Relaxed structures: Bi4Si3O12

In Bi4Si3O12, one Bi atom in 8 was replaced by Sc or Re. All runs used one cell of 38 atoms, in which the atoms and the lattice relaxed.

Bi4Si3O12 (I-43d), relaxed in SCAN+rVV10 (VASP):
{"group": "I-43d", "cell": {"a": 10.242}, "sites": [["Bi", "16c", 0.0815, 0.4185, 0.5815], ["O", "48e", 0.038, 0.3813, 0.1896], ["Si", "12b", 0, 0.25, 0.875]]}

Sc substituting for Bi in Bi4Si3O12 (I-43d), 1 in 8, relaxed in HSE06 (our DFT code):
{"group": "R3", "cell": {"a": 14.482, "c": 8.972}, "sites": [["Bi", "3a", 0, 0, 0.6626], ["Bi", "9b", 0.0506, 0.2708, 0.2726], ["Bi", "9b", 0.0537, 0.7778, 0.7763], ["O", "9b", 0.0251, 0.9002, 0.3195], ["O", "9b", 0.0294, 0.1278, 0.8131], ["O", "9b", 0.0482, 0.6759, 0.021], ["O", "9b", 0.0502, 0.3751, 0.5317], ["O", "9b", 0.1614, 0.0093, 0.0912], ["O", "9b", 0.1644, 0.4069, 0.0646], ["O", "9b", 0.1657, 0.7551, 0.5644], ["O", "9b", 0.1668, 0.6787, 0.2583], ["Sc", "3a", 0, 0, 0.1967], ["Si", "9b", 0.1655, 0.7071, 0.0832], ["Si", "9b", 0.1701, 0.4641, 0.5842]]}

Sc substituting for Bi in Bi4Si3O12 (I-43d), 1 in 8, relaxed in PBEsol (our DFT code):
{"group": "R3", "cell": {"a": 14.387, "c": 8.909}, "sites": [["Bi", "3a", 0, 0, 0.6543], ["Bi", "9b", 0.0544, 0.6075, 0.4457], ["Bi", "9b", 0.0563, 0.2745, 0.2754], ["O", "9b", 0.026, 0.9017, 0.3203], ["O", "9b", 0.0307, 0.1289, 0.811], ["O", "9b", 0.0471, 0.6745, 0.0174], ["O", "9b", 0.0497, 0.3726, 0.5282], ["O", "9b", 0.1594, 0.008, 0.0926], ["O", "9b", 0.1621, 0.4036, 0.0645], ["O", "9b", 0.1636, 0.7545, 0.5675], ["O", "9b", 0.1684, 0.6802, 0.2608], ["Sc", "3a", 0, 0, 0.1916], ["Si", "9b", 0.1654, 0.7075, 0.0835], ["Si", "9b", 0.1702, 0.4639, 0.5845]]}

Sc substituting for Bi in Bi4Si3O12 (I-43d), 1 in 8, relaxed in r2SCAN (our DFT code):
{"group": "R3", "cell": {"a": 14.421, "c": 8.939}, "sites": [["Bi", "3a", 0, 0, 0.6569], ["Bi", "9b", 0.0545, 0.2732, 0.2745], ["Bi", "9b", 0.0552, 0.609, 0.4446], ["O", "9b", 0.0252, 0.9004, 0.3197], ["O", "9b", 0.0294, 0.1281, 0.8112], ["O", "9b", 0.0478, 0.6761, 0.0206], ["O", "9b", 0.0501, 0.3737, 0.5312], ["O", "9b", 0.1602, 0.0083, 0.0913], ["O", "9b", 0.1634, 0.4062, 0.0647], ["O", "9b", 0.1647, 0.7542, 0.5653], ["O", "9b", 0.1668, 0.6791, 0.2593], ["Sc", "3a", 0, 0, 0.1925], ["Si", "9b", 0.1655, 0.7074, 0.0836], ["Si", "9b", 0.1704, 0.4641, 0.5841]]}

Sc substituting for Bi in Bi4Si3O12 (I-43d), 1 in 8, relaxed in SCAN+rVV10 (VASP):
{"group": "R3", "cell": {"a": 14.327, "c": 8.88}, "sites": [["Bi", "3a", 0, 0, 0.6521], ["Bi", "9b", 0.0535, 0.6063, 0.4461], ["Bi", "9b", 0.0579, 0.4493, 0.9432], ["O", "9b", 0.0261, 0.9011, 0.3206], ["O", "9b", 0.0297, 0.1284, 0.8099], ["O", "9b", 0.0474, 0.6758, 0.0194], ["O", "9b", 0.0499, 0.3727, 0.5299], ["O", "9b", 0.1586, 0.0074, 0.0916], ["O", "9b", 0.1623, 0.4049, 0.0638], ["O", "9b", 0.1638, 0.754, 0.5667], ["O", "9b", 0.1675, 0.6806, 0.2608], ["Sc", "3a", 0, 0, 0.1878], ["Si", "9b", 0.1656, 0.7077, 0.0838], ["Si", "9b", 0.1705, 0.4642, 0.5842]]}

Re substituting for Bi in Bi4Si3O12 (I-43d), 1 in 8, spin-polarized, relaxed in HSE06 (our DFT code):
{"group": "R3", "cell": {"a": 14.426, "c": 8.937}, "sites": [["Bi", "3a", 0, 0, 0.6607], ["Bi", "9b", 0.0512, 0.2713, 0.2751], ["Bi", "9b", 0.0559, 0.6097, 0.4418], ["O", "9b", 0.0245, 0.8971, 0.3106], ["O", "9b", 0.0304, 0.1295, 0.8089], ["O", "9b", 0.0473, 0.6758, 0.0194], ["O", "9b", 0.0523, 0.376, 0.5425], ["O", "9b", 0.1557, 0.0104, 0.0954], ["O", "9b", 0.1641, 0.4073, 0.0682], ["O", "9b", 0.1648, 0.6742, 0.2548], ["O", "9b", 0.1653, 0.7521, 0.5635], ["Re", "3a", 0, 0, 0.1928], ["Si", "9b", 0.1647, 0.7069, 0.0814], ["Si", "9b", 0.1742, 0.4679, 0.5872]]}

Re substituting for Bi in Bi4Si3O12 (I-43d), 1 in 8, spin-polarized, relaxed in PBEsol (our DFT code):
{"group": "R3", "cell": {"a": 14.322, "c": 8.886}, "sites": [["Bi", "3a", 0, 0, 0.1515], ["Bi", "9b", 0.0517, 0.6028, 0.9428], ["Bi", "9b", 0.0571, 0.2761, 0.7802], ["O", "9b", 0.0234, 0.8973, 0.8085], ["O", "9b", 0.031, 0.1316, 0.3036], ["O", "9b", 0.0452, 0.6721, 0.5139], ["O", "9b", 0.0538, 0.3724, 0.0456], ["O", "9b", 0.1504, 0.0088, 0.5967], ["O", "9b", 0.1616, 0.4026, 0.5702], ["O", "9b", 0.1627, 0.7487, 0.0668], ["O", "9b", 0.1649, 0.6728, 0.7551], ["Re", "3a", 0, 0, 0.689], ["Si", "9b", 0.1637, 0.7072, 0.581], ["Si", "9b", 0.1767, 0.4695, 0.0887]]}

Re substituting for Bi in Bi4Si3O12 (I-43d), 1 in 8, spin-polarized, relaxed in r2SCAN (our DFT code):
{"group": "R3", "cell": {"a": 14.386, "c": 8.894}, "sites": [["Bi", "3a", 0, 0, 0.1556], ["Bi", "9b", 0.0536, 0.6056, 0.9433], ["Bi", "9b", 0.0553, 0.2747, 0.7776], ["O", "9b", 0.0233, 0.8955, 0.8083], ["O", "9b", 0.0298, 0.1302, 0.3064], ["O", "9b", 0.0464, 0.676, 0.5189], ["O", "9b", 0.0527, 0.3739, 0.0431], ["O", "9b", 0.1553, 0.0095, 0.596], ["O", "9b", 0.1629, 0.406, 0.5691], ["O", "9b", 0.1644, 0.7506, 0.0645], ["O", "9b", 0.1644, 0.6736, 0.755], ["Re", "3a", 0, 0, 0.6912], ["Si", "9b", 0.1642, 0.7076, 0.5814], ["Si", "9b", 0.1748, 0.4679, 0.0876]]}

Re substituting for Bi in Bi4Si3O12 (I-43d), 1 in 8, spin-polarized, relaxed in SCAN+rVV10 (VASP):
{"group": "R3", "cell": {"a": 14.291, "c": 8.843}, "sites": [["Bi", "3a", 0, 0, 0.6506], ["Bi", "9b", 0.0514, 0.6021, 0.4446], ["Bi", "9b", 0.0556, 0.448, 0.9467], ["O", "9b", 0.0237, 0.896, 0.3096], ["O", "9b", 0.03, 0.1306, 0.8043], ["O", "9b", 0.0458, 0.6755, 0.0179], ["O", "9b", 0.0528, 0.3726, 0.5418], ["O", "9b", 0.1538, 0.0086, 0.0959], ["O", "9b", 0.1616, 0.4044, 0.0685], ["O", "9b", 0.1633, 0.7498, 0.5652], ["O", "9b", 0.1648, 0.6748, 0.2564], ["Re", "3a", 0, 0, 0.1888], ["Si", "9b", 0.1641, 0.708, 0.0818], ["Si", "9b", 0.1753, 0.4682, 0.5874]]}
